Relaxed structures: Cu3SbS4

In Cu3SbS4, every Cu atom was replaced by Li or In. Each began in the structure of Cu3SbS4, and the atoms and the lattice relaxed within its symmetry.

Li3SbS4 (I-42m), relaxed in PBEsol (VASP):
{"group": "I-42m", "cell": {"a": 5.629, "c": 10.794}, "sites": [["Li", "2b", 0, 0, 0.5], ["Li", "4d", 0, 0.5, 0.25], ["S", "8i", 0.2409, 0.2409, 0.873], ["Sb", "2a", 0, 0, 0]]}
